Orthorhombic Mg3MnFe2Pt6 from first principles

Mg3MnFe2Pt6 was built from MgFePt2 (P4/mmm) by replacing 33.3% of the Fe by Mn in an ordered pattern.

Method
r2SCAN: meta-GGA DFT (our DFT code), gave the structure
HSE06: hybrid DFT (our DFT code), relaxed for itself
PBEsol: plane-wave DFT (our DFT code), relaxed for itself

Computing times, on virtual CPUs of a shared AMD EPYC server
Method | k-points | One run
r2SCAN (our DFT code) | 8×8×4 | 2 min on 2 CPUs
PBEsol (our DFT code) | 8×8×4 | 2.1 min on 1 CPU
r2SCAN+rVV10 (our DFT code) | 8×8×4 | 73 s on 2 CPUs
HSE06 (our DFT code) | 8×8×4 | 1.9 min on 16 CPUs
PBEsol+DMFT (w2dynamics) | 10×10×6 | not given
One run is the wall time to compute the 12-atom cell from scratch, at fixed geometry with those k-points, plus any analysis of its bands, orbitals and charges, which differs between methods. DMFT's k-points and times are for primitive cells, which can have fewer atoms, and one run covers its bands and all the iterations of its loop.

r2SCAN tends to overstate a metal's moments. The formation energy's elemental references include antiferromagnetic fcc Mn. HSE06 tends to make a metal's bands too wide and its moments too large, so a GGA is often nearer to measurement. Bulk Mg3MnFe2Pt6 was computed with parallel spins. At its relaxed geometry under PBEsol, the lower of two antiparallel starts ends about 50 meV per magnetic atom lower, so the moment, gap and stability given are not the ground state's. A review of the runs doubts the spin moment per atom from HSE06 (our DFT code), as the run may have ended in a false, metastable or unconverged electronic or spin state.

Structure
{"space_group": "Cmmm (No. 65)", "abc_angstrom": [4.11, 12.315, 7.105], "angles": [90, 90, 90], "sites": [["Mg", "2a", 0, 0, 0], ["Mg", "4i", 0, 0.3333, 0], ["Mn", "2d", 0, 0, 0.5], ["Fe", "4j", 0, 0.3341, 0.5], ["Pt", "8n", 0, 0.1682, 0.263], ["Pt", "4l", 0, 0.5, 0.2599]]}

Stability
At 0 K, r2SCAN finds no imaginary vibration at the zone centre.

Properties
Property | r2SCAN | HSE06 | PBEsol
Formation energy (eV/atom) | −0.660 | −0.793 | −0.489
Spin moment per atom (μB) | 1.02 | 1.03 | 0.90
Volume per atom (Å³) | 14.98 | 15.20 | 14.53
Bulk modulus (GPa) | n/a | n/a | 164

It has no band gap in r2SCAN, and the states at the Fermi level are mainly Fe d and Pt d. It has none in HSE06 either. OFR2 in the program VASP has no result, as it failed a test of convergence. Dynamical mean-field theory (PBEsol+DMFT in w2dynamics; U = 6.6 eV and J = 0.82 eV on Fe d; U = 6 eV and J = 0.76 eV on Mn d) describes the paramagnet at 600 K. Such results depend on U and J. The paramagnet is a bad metal, in which d electrons of Mn and Fe scatter too strongly to form quasiparticles, so it has no mass enhancement. It has unscreened d moments of up to 3.9 μB.